Mn2CdZnO4 (I-42m)

This crystal was derived from Mg2CdZnO4 (I-42m) by replacing Mg by Mn.

We optimised the atoms and lattice with plane-wave PBEsol in our DFT code, keeping the symmetry. For comparison we relaxed it with the machine-learned potential PET-OMat-S and r2SCAN (our DFT code).

Computing times, on virtual CPUs of a shared Intel Xeon server
Method | k-points | One run
PBEsol (our DFT code) | 10×10×10 | 2.3 min on 2 CPUs
r2SCAN (our DFT code) | 10×10×10 | 1.8 min on 2 CPUs
TASK (VASP) | 10×10×10 | not given
HSE06 (our DFT code) | 10×10×10 | 2.9 min on 16 CPUs
PET-OMat-S | n/a | under 1 s on 1 CPU
PBEsol+DMFT (w2dynamics) | 10×10×10 | not given
One run is the wall time to compute the 8-atom cell from scratch, at fixed geometry with those k-points, plus any analysis of its bands, orbitals and charges, which differs between methods. DMFT's k-points and times are for primitive cells, which can have fewer atoms, and one run covers its bands and all the iterations of its loop.

PBEsol often misses the gap of magnetic compounds like this one. The formation energy's elemental references include antiferromagnetic fcc Mn. The density of states is a broadened average over interpolated bands, and can be 20% or more from the value at the Fermi level itself. Bulk Mn2CdZnO4 was computed with parallel spins. At its relaxed geometry under PBEsol, the lower of two antiparallel starts ends about 195 meV per magnetic atom lower, so the moment, gap and stability given are not the ground state's.

data_Mn2CdZnO4
_symmetry_space_group_name_H-M 'I-42m'
_symmetry_Int_Tables_number 121
_cell_length_a 4.779
_cell_length_b 4.779
_cell_length_c 9.32
_cell_angle_alpha 90
_cell_angle_beta 90
_cell_angle_gamma 90
loop_
_atom_site_label
_atom_site_fract_x
_atom_site_fract_y
_atom_site_fract_z
O1 0.2703 0.2703 0.1311
Mn1 0 0.5 0.25
Zn1 0 0 0.5
Cd1 0 0 0

At 0 K, PBEsol finds no imaginary vibration at the zone centre.

Property | Method and value
Formation energy (eV/atom) | PBEsol gives −1.207, r2SCAN gives −1.611
Spin moment per atom (μB) | PBEsol gives 1.23, r2SCAN gives 1.25
Volume per atom (Å³) | PBEsol gives 13.30, PET-OMat-S gives 14.33, r2SCAN gives 13.56
Bulk modulus (GPa) | PET-OMat-S gives 106, r2SCAN gives 126
Density of states at E_F (states/eV per atom) | PBEsol gives 0.21, r2SCAN gives 0.11

It has no band gap in PBEsol, and the states at the Fermi level are mainly Mn d and O p. Dynamical mean-field theory (PBEsol+DMFT in w2dynamics; U = 6.8 eV and J = 0.76 eV on Mn d; a static U of 8 eV on O p) describes the paramagnet at 600 K. Such results depend on U and J, and a gap is typically 0.6 eV off. The paramagnet is an insulator, whose gap is set by a wide band with few states. It has a gap of about 1.4 eV and unscreened d moments of up to 4.8 μB.